Relaxed structures: SrTiO3

In SrTiO3, a fraction x of the Ti atoms was replaced by Sn. Every composition used one cell of 10 atoms with 2 of these sites, and the atoms and the lattice relaxed.

SrTiO3 (I4/mcm), relaxed in PBEsol+U+D3(BJ)-ATM (our DFT code):
{"group": "I4/mcm", "cell": {"a": 5.463, "c": 7.806}, "sites": [["O", "4a", 0, 0, 0.25], ["O", "8h", 0.2185, 0.2815, 0.5], ["Sr", "4b", 0, 0.5, 0.25], ["Ti", "4c", 0, 0, 0]]}

SrTiO3 (I4/mcm), relaxed in MS-B86bl (VASP):
{"group": "I4/mcm", "cell": {"a": 5.574, "c": 7.898}, "sites": [["O", "4a", 0, 0, 0.25], ["O", "8h", 0.2363, 0.2637, 0.5], ["Sr", "4b", 0, 0.5, 0.25], ["Ti", "4c", 0, 0, 0]]}

Sr2TiSnO6 (I4/m), relaxed in PBEsol+U+D3(BJ)-ATM (our DFT code):
{"group": "I4/m", "cell": {"a": 5.545, "c": 8.001}, "sites": [["O", "4e", 0, 0, 0.2443], ["O", "8h", 0.1974, 0.7093, 0], ["Sn", "2b", 0, 0, 0.5], ["Sr", "4d", 0, 0.5, 0.25], ["Ti", "2a", 0, 0, 0]]}

Sr2TiSnO6 (I4/m), relaxed in MS-B86bl (VASP):
{"group": "I4/m", "cell": {"a": 5.659, "c": 8.099}, "sites": [["O", "4e", 0, 0, 0.2443], ["O", "8h", 0.2069, 0.7185, 0], ["Sn", "2b", 0, 0, 0.5], ["Sr", "4d", 0, 0.5, 0.25], ["Ti", "2a", 0, 0, 0]]}

Sr2TiSnO6 (I4/m), relaxed in WC (SIESTA):
{"group": "I4/m", "cell": {"a": 5.603, "c": 8.072}, "sites": [["O", "4e", 0, 0, 0.2428], ["O", "8h", 0.1975, 0.7124, 0], ["Sn", "2b", 0, 0, 0.5], ["Sr", "4d", 0, 0.5, 0.25], ["Ti", "2a", 0, 0, 0]]}

SrSnO3 (I4/mcm), unstable to distortion according to a learned potential, relaxed in r2SCAN (our DFT code):
{"group": "I4/mcm", "cell": {"a": 5.675, "c": 8.225}, "sites": [["O", "4a", 0, 0, 0.25], ["O", "8h", 0.1979, 0.3021, 0.5], ["Sn", "4c", 0, 0, 0], ["Sr", "4b", 0, 0.5, 0.25]]}

SrSnO3 (I4/mcm), unstable to distortion according to a learned potential, relaxed in PBEsol+U+D3(BJ)-ATM (our DFT code):
{"group": "I4/mcm", "cell": {"a": 5.626, "c": 8.206}, "sites": [["O", "4a", 0, 0, 0.25], ["O", "8h", 0.1914, 0.3086, 0.5], ["Sn", "4c", 0, 0, 0], ["Sr", "4b", 0, 0.5, 0.25]]}
